Relaxed structures: SrCd2Sb2

Films of SrCd2Sb2 with (11-20) faces were cut to different thicknesses. Each has the bulk's composition, and bare surfaces. The in-plane lattice was held at the bulk's, and all atoms relaxed.

The (11-20) surface of SrCd2Sb2 (P-3m1), 4.8 Å film, relaxed in PBE (VASP):
10
Lattice="7.8945 0 0 0 8.3033 0 0 0 15.397" pbc="T T F"
Sb 5.867 1.448 6.247
Sb 2.028 6.856 6.247
Cd 2.975 1.207 6.901
Sr 0 4.152 6.941
Cd 4.92 7.096 6.901
Sr 0 0 8.456
Cd 4.92 2.944 8.496
Cd 2.975 5.359 8.496
Sb 2.028 2.704 9.15
Sb 5.867 5.599 9.15

The (11-20) surface of SrCd2Sb2 (P-3m1), 7.2 Å film, relaxed in PBE (VASP):
15
Lattice="7.8945 0 0 0 8.3033 0 0 0 17.7939" pbc="T T F"
Sb 5.848 1.428 6.275
Sb 2.046 6.876 6.275
Sr 0 4.152 6.631
Cd 3.028 1.226 6.807
Cd 4.867 7.077 6.807
Sr 0 0 8.897
Cd 5.263 2.537 8.897
Sb 1.954 2.889 8.897
Sb 5.941 5.415 8.897
Cd 2.631 5.767 8.897
Cd 3.028 1.226 10.986
Cd 4.867 7.077 10.986
Sr 0 4.152 11.163
Sb 5.848 1.428 11.519
Sb 2.046 6.876 11.519

The (11-20) surface of SrCd2Sb2 (P-3m1), 9.6 Å film, relaxed in PBE (VASP):
20
Lattice="7.8945 0 0 0 8.3033 0 0 0 20.1909" pbc="T T F"
Sb 5.815 1.468 6.269
Sb 2.079 6.835 6.269
Sr 0 4.152 6.74
Cd 2.993 1.208 6.828
Cd 4.902 7.096 6.828
Sr 0 0 8.667
Cd 5.058 2.71 8.79
Cd 2.836 5.593 8.79
Sb 1.952 2.814 8.964
Sb 5.943 5.49 8.964
Sb 5.943 1.338 11.227
Sb 1.952 6.965 11.227
Cd 2.836 1.441 11.401
Cd 5.058 6.862 11.401
Sr 0 4.152 11.524
Cd 4.902 2.944 13.362
Cd 2.993 5.359 13.362
Sr 0 0 13.45
Sb 2.079 2.684 13.922
Sb 5.815 5.62 13.922
